Relaxed structures from a DFT study of Mn on Al's site in Al2O3 (R-3c)

They can include metastable forms, forms that only their symmetry keeps from distorting, and reference structures, such as a clean host or a free molecule. Many lattices were held, and may come from another functional.

A supercell with the defect (31 Al, 1 Mn and 48 O atoms, charge +1, net moment 3 μB), relaxed in r2SCAN:
80
Lattice="-4.7539 -8.2341 0 -9.5079 0 0 -4.7539 -2.7447 -8.6536" pbc="T T T"
Al -14.262 -8.234 -8.417
Al -9.524 -8.219 -8.425
Al -11.863 -4.111 -8.426
Al -7.136 -4.139 -8.425
O -13.334 -9.612 -7.575
O -8.6 -9.604 -7.557
O -11.16 -8.352 -7.569
O -15.918 -8.346 -7.576
O -8.784 -6.752 -7.573
O -13.532 -6.741 -7.576
O -10.964 -5.486 -7.574
O -6.201 -5.489 -7.569
O -13.524 -4.218 -7.555
O -8.775 -4.229 -7.573
O -11.162 -2.625 -7.569
O -6.398 -2.644 -7.557
Al -11.877 -6.857 -6.732
Al -7.138 -6.858 -6.732
Al -9.507 -2.753 -6.732
Mn -4.753 -2.746 -6.67
Al -16.608 -9.586 -6.253
Al -11.917 -9.589 -6.252
Al -14.26 -5.526 -6.252
Al -9.508 -5.489 -6.251
O -14.982 -9.718 -5.408
O -10.25 -9.725 -5.399
O -12.618 -8.118 -5.408
O -7.86 -8.128 -5.412
O -15.185 -6.869 -5.407
O -10.428 -6.863 -5.41
O -12.615 -5.599 -5.411
O -7.857 -5.601 -5.41
O -10.238 -4.006 -5.411
O -5.469 -4.015 -5.4
O -12.805 -2.729 -5.399
O -8.047 -2.744 -5.412
Al -14.262 -8.234 -4.556
Al -9.493 -8.21 -4.555
Al -11.871 -4.142 -4.555
Al -7.159 -4.117 -4.555
Al -11.887 -6.868 -4.086
Al -7.124 -6.86 -4.086
Al -9.513 -2.74 -4.086
Al -4.754 -2.744 -4.017
O -10.958 -8.241 -3.254
O -6.4 -5.368 -3.254
O -11.165 -2.857 -3.254
O -6.209 -8.233 -3.242
O -13.532 -6.974 -3.241
O -8.773 -6.972 -3.244
O -11.16 -5.383 -3.244
O -8.591 -4.112 -3.244
O -3.833 -4.123 -3.242
O -6.408 -2.854 -3.241
O -8.781 -1.26 -3.242
O -4.02 -1.257 -3.242
Al -9.508 -5.49 -2.409
Al -4.757 -5.497 -2.404
Al -7.136 -1.366 -2.405
Al -2.368 -1.372 -2.404
Al -14.262 -8.234 -1.919
Al -9.501 -8.235 -1.917
Al -11.889 -4.123 -1.917
Al -7.134 -4.111 -1.917
O -12.612 -8.344 -1.075
O -7.85 -8.347 -1.073
O -10.228 -6.753 -1.085
O -5.485 -6.752 -1.076
O -12.81 -5.497 -1.073
O -8.054 -5.482 -1.084
O -10.241 -4.236 -1.085
O -5.484 -4.228 -1.084
O -7.863 -2.626 -1.073
O -3.105 -2.637 -1.084
O -10.426 -1.375 -1.075
O -5.672 -1.371 -1.084
Al -11.867 -6.864 -0.261
Al -7.138 -6.846 -0.261
Al -9.518 -2.76 -0.261
Al -4.754 -2.745 -0.24

A supercell with the defect (63 Al, 1 Mn and 96 O atoms, charge +1, net moment 3 μB), relaxed in r2SCAN:
160
Lattice="9.5079 -5.4894 -4.3268 0 10.9788 -4.3268 9.5079 5.4894 4.3268" pbc="T T T"
O 10.245 4.018 -7.556
O 7.865 5.587 -7.557
O 10.414 6.864 -7.556
Mn 9.508 5.489 -6.67
Al 9.51 2.707 -6.254
Al 7.098 6.879 -6.254
Al 11.916 6.882 -6.254
O 11.154 0.113 -5.41
O 8.586 1.369 -5.408
O 6.406 2.637 -5.411
O 11.152 2.638 -5.411
O 8.793 4.219 -5.4
O 13.529 4.229 -5.411
O 6.216 5.491 -5.411
O 10.965 5.505 -5.4
O 8.766 6.743 -5.4
O 4.029 6.752 -5.409
O 13.538 6.751 -5.408
O 6.4 8.348 -5.408
O 11.155 8.339 -5.411
O 8.589 9.601 -5.411
O 13.341 9.603 -5.409
Al 9.508 0 -4.564
Al 7.103 4.117 -4.551
Al 11.899 4.093 -4.551
Al 4.754 8.234 -4.564
Al 14.262 8.234 -4.564
Al 9.522 8.259 -4.551
Al 9.491 -2.729 -4.102
Al 7.13 1.371 -4.087
Al 11.884 1.364 -4.085
Al 4.747 5.494 -4.085
Al 14.264 5.489 -4.087
Al 2.4 9.613 -4.102
Al 7.13 9.608 -4.087
Al 11.893 9.61 -4.085
Al 16.633 9.584 -4.102
Al 9.508 5.489 -4.016
O 7.863 2.863 -3.255
O 12.605 5.378 -3.255
O 8.056 8.227 -3.255
O 7.855 -2.865 -3.242
O 12.602 -2.859 -3.249
O 5.483 -1.263 -3.246
O 10.234 -1.266 -3.246
O 8.053 -0.001 -3.246
O 12.806 -0.002 -3.244
O 5.484 1.263 -3.247
O 10.236 1.259 -3.245
O 14.99 1.26 -3.242
O 3.104 2.856 -3.242
O 12.61 2.852 -3.244
O 5.673 4.121 -3.244
O 10.429 4.112 -3.244
O 15.181 4.118 -3.247
O 3.104 5.379 -3.244
O 7.855 5.38 -3.244
O 0.731 6.984 -3.249
O 5.48 6.974 -3.245
O 10.24 6.976 -3.244
O 14.99 6.974 -3.246
O 3.295 8.239 -3.246
O 12.807 8.235 -3.245
O 17.569 8.235 -3.242
O 5.481 9.495 -3.246
O 10.241 9.495 -3.244
O 14.995 9.495 -3.245
O 3.099 11.098 -3.242
O 7.86 11.088 -3.247
O 12.614 11.091 -3.244
O 15.191 12.343 -3.249
O 10.43 12.352 -3.242
Al 7.131 -1.367 -2.405
Al 11.882 -1.365 -2.404
Al 4.754 2.745 -2.405
Al 9.507 2.737 -2.397
Al 14.261 2.745 -2.405
Al 2.385 6.86 -2.404
Al 7.125 6.867 -2.397
Al 11.892 6.864 -2.397
Al 16.634 6.858 -2.405
Al 4.759 10.976 -2.405
Al 9.508 10.978 -2.405
Al 14.257 10.973 -2.404
Al 4.759 -0.001 -1.929
Al 9.507 0 -1.922
Al 14.262 0 -1.921
Al 2.377 4.117 -1.921
Al 7.13 4.117 -1.912
Al 11.885 4.116 -1.912
Al 16.637 4.122 -1.929
Al 4.754 8.235 -1.922
Al 9.509 8.235 -1.912
Al 14.263 8.234 -1.922
Al 7.128 12.347 -1.929
Al 11.885 12.351 -1.921
O 3.835 -1.37 -1.082
O 1.648 -0.108 -1.073
O 6.405 -0.112 -1.084
O 11.156 -0.114 -1.081
O 15.918 -0.112 -1.073
O 4.033 1.483 -1.085
O 8.779 1.483 -1.083
O 13.535 1.484 -1.079
O 18.285 1.481 -1.073
O 1.452 2.739 -1.073
O 6.212 2.745 -1.083
O 10.964 2.744 -1.08
O 15.715 2.752 -1.085
O 4.025 4.005 -1.079
O 8.781 4.007 -1.082
O 13.533 4.007 -1.083
O 18.285 4.006 -1.082
O 6.402 5.602 -1.08
O 11.155 5.601 -1.082
O 15.91 5.603 -1.084
O 3.831 6.864 -1.081
O 8.587 6.86 -1.082
O 13.342 6.861 -1.083
O 6.403 8.124 -1.083
O 11.158 8.123 -1.08
O 8.779 9.716 -1.083
O 13.537 9.719 -1.081
O 6.208 10.977 -1.084
O 10.963 10.98 -1.079
O 8.775 12.234 -1.085
O 6.405 13.832 -1.082
O 11.154 13.841 -1.073
O 8.591 15.095 -1.073
Al 2.397 1.372 -0.263
Al 16.629 1.389 -0.263
Al 9.498 13.706 -0.263
Al 7.132 1.371 -0.242
Al 11.884 1.371 -0.239
Al 4.753 5.49 -0.239
Al 9.508 5.489 -0.236
Al 14.263 5.491 -0.242
Al 7.13 9.606 -0.242
Al 11.886 9.607 -0.239
Al 4.758 2.748 0.239
Al 9.509 2.744 0.243
Al 14.257 2.747 0.239
Al 7.13 6.861 0.243
Al 11.885 6.863 0.243
Al 9.508 10.973 0.239
O 5.673 1.373 1.081
O 7.86 2.633 1.082
O 12.614 2.633 1.085
O 5.482 4.228 1.085
O 10.236 4.229 1.085
O 8.052 5.49 1.085
O 12.806 5.491 1.082
O 10.236 6.75 1.086
O 7.858 8.345 1.082
O 10.428 9.607 1.085
O 7.86 10.869 1.081
Al 7.132 4.115 1.916
Al 11.886 4.118 1.916
Al 9.506 8.234 1.916
Al 9.508 5.489 2.404

A supercell with the defect (31 Al, 1 Mn and 48 O atoms, charge +1, net moment 3 μB), relaxed in HSE06:
80
Lattice="-4.7509 -8.2288 0 -9.5018 0 0 -4.7509 -2.7429 -8.6486" pbc="T T T"
Al -14.253 -8.229 -8.41
Al -9.517 -8.215 -8.418
Al -11.857 -4.108 -8.418
Al -7.131 -4.135 -8.418
O -13.325 -9.606 -7.571
O -15.908 -8.341 -7.571
O -11.154 -8.347 -7.564
O -13.524 -6.736 -7.572
O -8.778 -6.747 -7.568
O -10.957 -5.482 -7.569
O -6.197 -5.486 -7.565
O -8.77 -4.227 -7.568
O -11.154 -2.622 -7.565
O -8.598 -9.603 -7.549
O -13.518 -4.209 -7.548
O -6.388 -2.643 -7.549
Al -11.87 -6.853 -6.729
Al -7.134 -6.853 -6.729
Al -9.501 -2.752 -6.728
Mn -4.75 -2.744 -6.661
Al -16.596 -9.579 -6.249
Al -11.911 -9.583 -6.248
Al -14.25 -5.524 -6.248
Al -9.502 -5.486 -6.246
O -14.973 -9.712 -5.404
O -10.24 -9.723 -5.401
O -12.61 -8.112 -5.404
O -7.855 -8.122 -5.408
O -15.176 -6.864 -5.404
O -10.422 -6.86 -5.407
O -12.607 -5.596 -5.407
O -7.852 -5.597 -5.407
O -10.232 -4.003 -5.407
O -5.464 -4.008 -5.402
O -12.802 -2.728 -5.401
O -8.043 -2.742 -5.408
Al -14.253 -8.229 -4.554
Al -9.487 -8.205 -4.553
Al -11.864 -4.139 -4.553
Al -7.154 -4.114 -4.553
Al -11.879 -6.864 -4.082
Al -7.119 -6.855 -4.082
Al -9.507 -2.738 -4.082
Al -4.751 -2.742 -4.008
O -10.95 -8.237 -3.253
O -6.396 -5.364 -3.253
O -11.159 -2.856 -3.252
O -6.205 -8.227 -3.24
O -13.524 -6.969 -3.239
O -8.767 -6.967 -3.241
O -11.153 -5.379 -3.241
O -8.585 -4.109 -3.242
O -3.83 -4.12 -3.24
O -6.404 -2.852 -3.239
O -8.776 -1.259 -3.24
O -4.017 -1.256 -3.24
Al -9.502 -5.486 -2.408
Al -4.755 -5.494 -2.403
Al -7.131 -1.364 -2.403
Al -2.366 -1.371 -2.403
Al -14.253 -8.229 -1.917
Al -9.494 -8.229 -1.914
Al -11.881 -4.121 -1.914
Al -7.13 -4.108 -1.914
O -12.603 -8.338 -1.075
O -7.844 -8.342 -1.071
O -10.221 -6.748 -1.084
O -5.482 -6.748 -1.076
O -12.803 -5.494 -1.071
O -8.049 -5.478 -1.083
O -10.234 -4.234 -1.083
O -5.48 -4.226 -1.083
O -7.859 -2.624 -1.071
O -3.103 -2.636 -1.083
O -10.42 -1.374 -1.075
O -5.669 -1.371 -1.083
Al -11.86 -6.86 -0.261
Al -7.133 -6.842 -0.261
Al -9.513 -2.757 -0.261
Al -4.751 -2.743 -0.239

A supercell with the defect (31 Al, 1 Mn and 48 O atoms, charge +1, net moment 3 μB), relaxed in PBEsol:
80
Lattice="-4.7727 -8.2666 0 -9.5455 0 0 -4.7727 -2.7555 -8.6721" pbc="T T T"
Al -14.318 -8.267 -8.431
Al -9.562 -8.253 -8.439
Al -7.162 -4.154 -8.439
Al -11.912 -4.126 -8.439
O -13.383 -9.65 -7.592
O -8.639 -9.651 -7.569
O -15.984 -8.382 -7.592
O -11.205 -8.386 -7.585
O -13.587 -6.763 -7.593
O -8.82 -6.777 -7.589
O -11.006 -5.506 -7.589
O -6.224 -5.511 -7.585
O -13.583 -4.226 -7.567
O -8.81 -4.247 -7.588
O -6.413 -2.653 -7.569
O -11.207 -2.633 -7.585
Al -11.925 -6.884 -6.749
Al -7.166 -6.886 -6.749
Al -9.544 -2.763 -6.749
Mn -4.772 -2.756 -6.681
Al -16.677 -9.628 -6.263
Al -11.959 -9.628 -6.262
Al -14.318 -5.543 -6.262
Al -9.546 -5.511 -6.26
O -15.04 -9.759 -5.42
O -10.287 -9.767 -5.41
O -7.891 -8.159 -5.425
O -12.667 -8.148 -5.42
O -15.247 -6.895 -5.419
O -10.472 -6.89 -5.421
O -12.665 -5.622 -5.424
O -7.887 -5.626 -5.421
O -10.278 -4.02 -5.422
O -5.49 -4.026 -5.412
O -8.08 -2.755 -5.424
O -12.86 -2.741 -5.411
Al -14.318 -8.267 -4.57
Al -9.531 -8.244 -4.568
Al -11.919 -4.157 -4.568
Al -7.186 -4.133 -4.568
Al -11.934 -6.896 -4.091
Al -7.152 -6.887 -4.091
Al -9.551 -2.75 -4.091
Al -4.773 -2.755 -4.026
O -10.999 -8.274 -3.262
O -6.427 -5.387 -3.262
O -8.623 -4.127 -3.25
O -11.211 -2.87 -3.261
O -6.232 -8.265 -3.249
O -13.587 -7.003 -3.248
O -8.808 -7.001 -3.25
O -11.206 -5.403 -3.25
O -3.846 -4.14 -3.249
O -6.434 -2.866 -3.248
O -8.817 -1.263 -3.249
O -4.036 -1.26 -3.249
Al -9.545 -5.511 -2.417
Al -4.777 -5.519 -2.412
Al -7.164 -1.371 -2.412
Al -2.377 -1.378 -2.412
Al -14.318 -8.267 -1.92
Al -9.538 -8.268 -1.918
Al -11.937 -4.14 -1.918
Al -7.162 -4.126 -1.918
O -12.66 -8.378 -1.077
O -7.879 -8.382 -1.073
O -10.266 -6.778 -1.087
O -5.507 -6.778 -1.078
O -12.864 -5.52 -1.073
O -8.088 -5.502 -1.086
O -10.281 -4.256 -1.087
O -5.505 -4.247 -1.086
O -7.894 -2.634 -1.074
O -3.117 -2.646 -1.086
O -10.469 -1.38 -1.077
O -5.696 -1.377 -1.086
Al -11.914 -6.892 -0.264
Al -7.166 -6.872 -0.264
Al -9.557 -2.771 -0.264
Al -4.773 -2.756 -0.243
